Relaxed structures: MgCd2Zn3Se6

In MgCd2Zn3Se6, one Cd atom in 6 (site 2 of 2) was replaced by Ga, Sb or Au. All runs used one cell of 36 atoms, in which the atoms and the lattice relaxed.

MgCd2Zn3Se6 (Cm), relaxed in HSE06:
{"group": "Cm", "cell": {"a": 15.475, "b": 4.151, "c": 9.9, "beta": 105.35}, "sites": [["Cd", "2a", 0.2746, 0, 0.0605], ["Cd", "2a", 0.3912, 0.5, 0.7738], ["Mg", "2a", 0.4463, 0.5, 0.3877], ["Se", "2a", 0.0235, 0, 0.6507], ["Se", "2a", 0.073, 0, 0.2592], ["Se", "2a", 0.1703, 0.5, 0.976], ["Se", "2a", 0.2304, 0.5, 0.5891], ["Se", "2a", 0.3454, 0, 0.334], ["Se", "2a", 0.409, 0, 0.9428], ["Zn", "2a", 0.0576, 0.5, 0.1125], ["Zn", "2a", 0.1125, 0.5, 0.7181], ["Zn", "2a", 0.2179, 0, 0.444]]}

Ga substituting for Cd (site 2 of 2) in MgCd2Zn3Se6 (Cm), 1 in 6, spin-polarized, relaxed in r2SCAN:
36
Lattice="2.5964 0 -9.4962 -7.7265 -6.1824 -0.0273 -7.7265 6.1824 -0.0273" pbc="T T T"
Se -0.093 -2.061 -9.254
Se -7.837 0.007 -9.305
Se -0.11 2.054 -9.277
Se -3.916 -4.038 -8.953
Se -3.916 -0.084 -8.953
Se -3.888 4.122 -8.975
Ga -4.007 -2.061 -7.369
Cd -11.747 0.022 -7.388
Cd -4.021 2.039 -7.361
Zn -7.593 -4.124 -6.864
Zn -7.593 0.003 -6.864
Zn -7.589 4.122 -6.833
Se -6.349 -2.061 -6.276
Se 1.328 0.007 -6.181
Se -6.398 2.054 -6.208
Se -2.021 -2.061 -5.596
Se -9.738 0.005 -5.635
Se -2.011 2.056 -5.608
Zn -9.936 -2.061 -4.267
Zn -2.199 0 -4.213
Zn -9.926 2.061 -4.24
Mg -5.884 -2.061 -3.739
Mg -13.62 0 -3.728
Mg -5.893 2.061 -3.701
Se -4.462 -4.119 -3.195
Se -4.462 -0.002 -3.195
Se -4.458 4.122 -3.207
Se -8.184 -2.061 -2.514
Se -0.459 0 -2.451
Se -8.185 2.06 -2.478
Zn -8.348 -4.114 -1.109
Zn -8.348 -0.008 -1.109
Zn -8.335 4.122 -1.086
Cd -11.829 -2.061 -0.624
Cd -4.111 -0.017 -0.583
Cd -11.838 2.078 -0.61

Ga substituting for Cd (site 2 of 2) in MgCd2Zn3Se6 (Cm), 1 in 6, spin-polarized, relaxed in PBEsol:
36
Lattice="2.5912 0 -9.438 -7.68 -6.1476 -0.0187 -7.68 6.1476 -0.0187" pbc="T T T"
Se -0.089 -2.049 -9.201
Se -7.786 0.004 -9.239
Se -0.106 2.045 -9.22
Se -3.876 -4.023 -8.89
Se -3.876 -0.076 -8.89
Se -3.855 4.098 -8.907
Ga -3.972 -2.049 -7.317
Cd -11.671 0.019 -7.326
Cd -3.991 2.03 -7.307
Zn -7.541 -4.1 -6.815
Zn -7.541 0.002 -6.815
Zn -7.539 4.098 -6.789
Se -6.302 -2.049 -6.234
Se 1.325 0.006 -6.152
Se -6.355 2.043 -6.171
Se -2.012 -2.049 -5.568
Se -9.673 0.003 -5.591
Se -1.993 2.046 -5.573
Zn -9.864 -2.049 -4.23
Zn -2.176 0.001 -4.191
Zn -9.856 2.048 -4.209
Mg -5.846 -2.049 -3.699
Mg -13.535 -0.001 -3.683
Mg -5.855 2.051 -3.664
Se -4.416 -4.097 -3.167
Se -4.416 -0.001 -3.167
Se -4.41 4.098 -3.176
Se -8.137 -2.049 -2.477
Se -0.461 0 -2.428
Se -8.141 2.049 -2.447
Zn -8.3 -4.09 -1.087
Zn -8.3 -0.008 -1.087
Zn -8.286 4.098 -1.069
Cd -11.765 -2.049 -0.604
Cd -4.087 -0.014 -0.576
Cd -11.767 2.063 -0.594

Ga substituting for Cd (site 2 of 2) in MgCd2Zn3Se6 (Cm), 1 in 6, spin-polarized, relaxed in HSE06:
36
Lattice="2.6109 0 -9.5342 -7.7569 -6.2136 -0.024 -7.7569 6.2136 -0.024" pbc="T T T"
Se -0.085 -2.071 -9.299
Se -7.871 0.01 -9.346
Se -0.114 2.061 -9.322
Se -3.912 -4.065 -8.98
Se -3.912 -0.078 -8.98
Se -3.888 4.142 -8.997
Ga -4.044 -2.071 -7.39
Cd -11.796 0.022 -7.419
Cd -4.039 2.049 -7.395
Zn -7.634 -4.15 -6.886
Zn -7.634 0.008 -6.886
Zn -7.601 4.142 -6.857
Se -6.4 -2.071 -6.284
Se 1.346 0.011 -6.202
Se -6.411 2.061 -6.226
Se -9.792 0.008 -5.656
Se -2.012 -2.071 -5.629
Se -2.035 2.064 -5.632
Zn -9.979 -2.071 -4.28
Zn -9.966 2.078 -4.257
Zn -2.21 -0.007 -4.233
Mg -5.91 -2.071 -3.75
Mg -13.664 0.004 -3.738
Mg -5.907 2.067 -3.714
Se -4.484 -4.134 -3.197
Se -4.484 -0.008 -3.197
Se -4.483 4.142 -3.205
Se -8.212 -2.071 -2.521
Se -0.448 0.003 -2.466
Se -8.205 2.068 -2.49
Zn -8.373 -4.133 -1.106
Zn -8.373 -0.009 -1.106
Zn -8.352 4.142 -1.091
Cd -11.871 -2.071 -0.617
Cd -4.12 -0.022 -0.584
Cd -11.877 2.093 -0.608

Sb substituting for Cd (site 2 of 2) in MgCd2Zn3Se6 (Cm), 1 in 6, relaxed in r2SCAN:
36
Lattice="2.6136 0 -9.5181 -7.8167 -6.159 -0.038 -7.8167 6.159 -0.038" pbc="T T T"
Se -7.958 0.011 -9.36
Se -0.068 -2.053 -9.308
Se -0.141 2.042 -9.322
Se -3.946 -3.953 -9.08
Se -3.946 -0.153 -9.08
Se -3.941 4.106 -8.988
Cd -11.89 0.125 -7.503
Cd -4.073 1.928 -7.466
Zn -7.789 -4.174 -6.915
Sb -4.095 -2.053 -6.901
Zn -7.789 0.068 -6.915
Zn -7.521 4.106 -6.917
Se -6.431 2.006 -6.265
Se -6.746 -2.053 -6.195
Se 1.386 0.047 -6.227
Se -9.926 0.036 -5.688
Se -2.109 2.017 -5.651
Se -1.682 -2.053 -5.411
Zn -10.108 -2.053 -4.336
Zn -2.19 0.019 -4.192
Zn -10.006 2.034 -4.23
Mg -13.777 0.022 -3.778
Mg -6.052 -2.053 -3.696
Mg -5.96 2.031 -3.74
Se -4.504 -4.065 -3.269
Se -4.504 -0.041 -3.269
Se -4.537 4.106 -3.232
Se -8.377 -2.053 -2.553
Se -8.25 2.021 -2.479
Se -0.433 0.032 -2.441
Zn -8.457 -4.079 -1.115
Zn -8.457 -0.027 -1.115
Zn -8.391 4.106 -1.102
Cd -11.959 2.085 -0.688
Cd -11.994 -2.053 -0.649
Cd -4.143 -0.032 -0.65

Sb substituting for Cd (site 2 of 2) in MgCd2Zn3Se6 (Cm), 1 in 6, relaxed in PBEsol:
36
Lattice="2.6207 0 -9.4116 -7.7985 -6.1415 -0.0267 -7.7985 6.1415 -0.0267" pbc="T T T"
Se -7.954 0.016 -9.26
Se -0.061 -2.047 -9.217
Se -0.155 2.031 -9.233
Se -3.916 -3.942 -8.928
Se -3.916 -0.152 -8.928
Se -3.916 4.094 -8.871
Cd -11.847 0.098 -7.373
Cd -4.048 1.949 -7.347
Sb -4.087 -2.047 -6.853
Zn -7.771 -4.173 -6.837
Zn -7.771 0.079 -6.837
Zn -7.489 4.094 -6.833
Se -6.736 -2.047 -6.156
Se 1.39 0.047 -6.173
Se -6.409 2 -6.2
Se -9.882 0.033 -5.599
Se -2.083 2.014 -5.572
Se -1.651 -2.047 -5.348
Zn -10.063 -2.047 -4.262
Zn -9.964 2.031 -4.167
Zn -2.166 0.016 -4.14
Mg -6.035 -2.047 -3.659
Mg -13.741 0.019 -3.706
Mg -5.943 2.028 -3.679
Se -4.479 -4.05 -3.252
Se -4.479 -0.045 -3.252
Se -4.505 4.094 -3.201
Se -8.343 -2.047 -2.488
Se -0.427 0.037 -2.39
Se -8.225 2.01 -2.417
Zn -8.45 -4.061 -1.065
Zn -8.45 -0.033 -1.065
Zn -8.372 4.094 -1.076
Cd -4.14 -0.047 -0.65
Cd -11.938 2.095 -0.677
Cd -11.979 -2.047 -0.629

Sb substituting for Cd (site 2 of 2) in MgCd2Zn3Se6 (Cm), 1 in 6, relaxed in HSE06:
36
Lattice="2.6246 0 -9.553 -7.8365 -6.1902 -0.0345 -7.8365 6.1902 -0.0345" pbc="T T T"
Se -0.072 -2.063 -9.353
Se -7.981 0.013 -9.399
Se -0.144 2.05 -9.365
Se -3.945 -3.971 -9.089
Se -3.945 -0.155 -9.089
Se -3.94 4.127 -9.01
Cd -11.917 0.119 -7.526
Cd -4.081 1.945 -7.491
Zn -7.806 -4.197 -6.938
Sb -4.12 -2.063 -6.927
Zn -7.806 0.071 -6.938
Zn -7.541 4.127 -6.942
Se -6.438 2.019 -6.284
Se -6.757 -2.063 -6.213
Se 1.398 0.045 -6.25
Se -9.955 0.034 -5.705
Se -2.119 2.03 -5.671
Se -1.701 -2.063 -5.439
Zn -10.132 -2.063 -4.342
Zn -2.197 0.018 -4.209
Zn -10.033 2.045 -4.243
Mg -13.805 0.021 -3.79
Mg -5.969 2.043 -3.755
Mg -6.061 -2.063 -3.711
Se -4.524 -4.086 -3.271
Se -4.524 -0.041 -3.271
Se -4.553 4.127 -3.231
Se -8.382 -2.063 -2.557
Se -0.423 0.031 -2.455
Se -8.259 2.033 -2.489
Zn -8.466 -4.102 -1.113
Zn -8.466 -0.025 -1.113
Zn -8.406 4.127 -1.106
Cd -11.994 2.096 -0.683
Cd -12.022 -2.063 -0.643
Cd -4.158 -0.033 -0.648

Au substituting for Cd (site 2 of 2) in MgCd2Zn3Se6 (Cm), 1 in 6, relaxed in r2SCAN:
36
Lattice="2.6047 0 -9.5432 -7.7158 -6.1258 -0.0178 -7.7158 6.1258 -0.0178" pbc="T T T"
Se -0.063 -2.042 -9.297
Se -7.797 0.006 -9.32
Se -0.081 2.036 -9.303
Se -3.884 -3.992 -9.027
Se -3.884 -0.092 -9.027
Se -3.866 4.084 -9.007
Cd -11.738 0.065 -7.417
Cd -4.022 1.977 -7.4
Au -3.97 -2.042 -7.327
Zn -7.572 -4.058 -6.872
Zn -7.572 -0.026 -6.872
Zn -7.594 4.084 -6.866
Se -6.346 -2.042 -6.241
Se 1.332 0.008 -6.208
Se -6.384 2.034 -6.225
Se -9.734 0.01 -5.665
Se -2.022 -2.042 -5.639
Se -2.019 2.032 -5.647
Zn -9.934 -2.042 -4.284
Zn -9.914 2.056 -4.26
Zn -2.198 -0.014 -4.242
Mg -5.881 -2.042 -3.742
Mg -13.596 0.008 -3.736
Mg -5.881 2.034 -3.718
Se -4.436 -4.08 -3.195
Se -4.436 -0.004 -3.195
Se -4.449 4.084 -3.201
Se -8.192 -2.042 -2.525
Se -0.455 0.003 -2.471
Se -8.17 2.039 -2.489
Zn -8.328 -4.067 -1.097
Zn -8.328 -0.017 -1.097
Zn -8.313 4.084 -1.084
Cd -11.804 -2.042 -0.612
Cd -4.101 -0.013 -0.585
Cd -11.817 2.054 -0.603

Au substituting for Cd (site 2 of 2) in MgCd2Zn3Se6 (Cm), 1 in 6, relaxed in PBEsol:
36
Lattice="2.5968 0 -9.4746 -7.6726 -6.0896 -0.0122 -7.6726 6.0896 -0.0122" pbc="T T T"
Se -7.753 0.008 -9.253
Se -0.068 -2.03 -9.236
Se -0.081 2.022 -9.241
Se -3.854 -3.961 -8.942
Se -3.854 -0.099 -8.942
Se -3.836 4.06 -8.935
Cd -11.668 0.063 -7.357
Au -3.956 -2.03 -7.252
Cd -3.996 1.967 -7.345
Zn -7.533 -4.035 -6.823
Zn -7.533 -0.024 -6.823
Zn -7.548 4.06 -6.816
Se -6.307 -2.03 -6.208
Se 1.328 0.008 -6.175
Se -6.344 2.021 -6.187
Se -2.011 -2.03 -5.609
Se -9.678 0.011 -5.62
Se -2.006 2.019 -5.608
Zn -9.865 -2.03 -4.248
Zn -2.172 -0.015 -4.214
Zn -9.844 2.045 -4.226
Mg -5.845 -2.03 -3.71
Mg -13.514 0.009 -3.695
Mg -5.842 2.021 -3.682
Se -4.39 -4.054 -3.166
Se -4.39 -0.006 -3.166
Se -4.402 4.06 -3.171
Se -8.145 -2.03 -2.491
Se -8.126 2.027 -2.457
Se -0.453 0.002 -2.445
Zn -8.277 -4.045 -1.075
Zn -8.277 -0.015 -1.075
Zn -8.27 4.06 -1.066
Cd -11.742 -2.03 -0.596
Cd -4.09 -0.01 -0.576
Cd -11.763 2.04 -0.588

Au substituting for Cd (site 2 of 2) in MgCd2Zn3Se6 (Cm), 1 in 6, relaxed in HSE06:
36
Lattice="2.6276 0 -9.5738 -7.7641 -6.141 -0.0124 -7.7641 6.141 -0.0124" pbc="T T T"
Se -7.849 0.005 -9.351
Se -0.05 -2.047 -9.325
Se -0.085 2.042 -9.339
Se -3.887 -3.988 -9.052
Se -3.887 -0.106 -9.052
Se -3.875 4.094 -9.021
Au -3.997 -2.047 -7.37
Cd -11.808 0.069 -7.423
Cd -4.044 1.978 -7.41
Zn -7.623 -4.062 -6.882
Zn -7.623 -0.032 -6.882
Zn -7.627 4.094 -6.864
Se -6.38 -2.047 -6.258
Se 1.358 0.016 -6.225
Se -6.406 2.031 -6.238
Se -2.029 -2.047 -5.669
Se -9.803 0.015 -5.677
Se -2.039 2.032 -5.665
Zn -10.005 -2.047 -4.29
Zn -2.219 -0.021 -4.253
Zn -9.983 2.068 -4.265
Mg -5.92 -2.047 -3.76
Mg -13.675 0.013 -3.739
Mg -5.911 2.034 -3.726
Se -4.47 -4.085 -3.192
Se -4.47 -0.009 -3.192
Se -4.486 4.094 -3.201
Se -8.234 -2.047 -2.536
Se -0.444 0.006 -2.481
Se -8.209 2.041 -2.494
Zn -8.386 -4.071 -1.095
Zn -8.386 -0.023 -1.095
Zn -8.356 4.094 -1.08
Cd -11.883 -2.047 -0.605
Cd -4.114 -0.021 -0.584
Cd -11.878 2.068 -0.597
